Tetragonal TbFe4Sb8 from first principles

The starting structure is that of TbFe4Al8 (I4/mmm), with Al replaced by Sb.

Method
VASP relaxed the atoms and the lattice in PBE, with PBE PAW potentials (Fe_pv, Sb, Tb_3), a 520 eV cutoff, Gaussian smearing of 0.1 eV and 5×5×5 k-points along the computed cell's own vectors. The spins are collinear and spin–orbit coupling is left out, so no moment has an orbital part. An atom's moment is the part within a sphere round it, so the atoms' moments needn't add up to the cell's. In a test, such moments on V to Ni lay typically 0.2 to 0.4 μB from measured ordered moments. In a test, a search of spin orders like the one below ended with antiparallel spins for three in four known antiferromagnets, and with parallel ones for seven in eight ferromagnets.

Computing times, on virtual CPUs of a shared Intel Xeon server
Method | k-points | Work | Runs | Total CPU time
PBE (VASP) | 5×5×5 | 1 cell of 13 atoms, relaxed | 7 | 4.7 h
A total includes any relaxation, mostly from another method's geometry, and further runs for band edges, spin states, other properties or references, whose cells and meshes can differ.

A machine-learned potential finds that the relaxed structure, once disturbed, distorts and gains about 209 meV per atom or more. The 4f electrons of Tb are frozen in the core, as in Tb³⁺, so no computed moment includes theirs. By Hund's rules the free ion has 9 μB, from spin and orbit together, and a crystal's field can lower that. The PBE formation energy is against the pure elements, each relaxed by the same method, and has no fitted corrections. In a test on known compounds, such values lay typically 0.05 eV per atom from measured enthalpies, and over 0.18 in one case of ten.

Structure
The crystal is tetragonal (I4/mmm). Its 13-atom cell in JSON:
{"lattice_angstrom": [[-5.0525, 5.0525, 2.8207], [5.0525, -5.0525, 2.8207], [5.0525, 5.0525, -2.8207]], "species": ["Fe", "Fe", "Fe", "Fe", "Sb", "Sb", "Sb", "Sb", "Sb", "Sb", "Sb", "Sb", "Tb"], "fractional": [[0.5, 0.5, 0.5], [0.5, 0.0, 0.0], [0.0, 0.5, 0.0], [0.0, 0.0, 0.5], [0.0, 0.3201, 0.3201], [0.3201, 0.0, 0.3201], [0.6799, 0.0, 0.6799], [0.0, 0.6799, 0.6799], [0.5, 0.2881, 0.7881], [0.2881, 0.5, 0.7881], [0.7119, 0.5, 0.2119], [0.5, 0.7119, 0.2119], [0.0, 0.0, 0.0]]}

Spin moments in μB, without the 4f electrons of Tb, in the same order of atoms:
PBE: 2.61 2.61 2.61 2.61 −0.02 −0.02 −0.02 −0.02 0.01 0.01 0.01 0.01 −0.07

Results
Property | Method and value
Net spin moment of the 13-atom cell, without the 4f electrons of Tb | PBE gives 10.17 μB
Formation energy | PBE gives 0.221 eV/atom
Volume | PBE gives 22.16 Å³ per atom

In PBE the state given has parallel spins, and no gap or one of under 0.1 eV. Its spins started with sizes of 3 μB on Fe. The crystal was first relaxed from a start with parallel spins, and two other patterns of signs were then tried at that geometry. The first state is the one given. The nearest other had antiparallel spins that cancel, and lay 13 meV per atom of Fe above it. An order that wasn't tried may lie lower. The relaxation kept the symmetry of the atoms and their starting spins. Any distortions of under 0.02 Å were then averaged out.

As the formation energy is positive, the crystal is unstable against its elements in this method.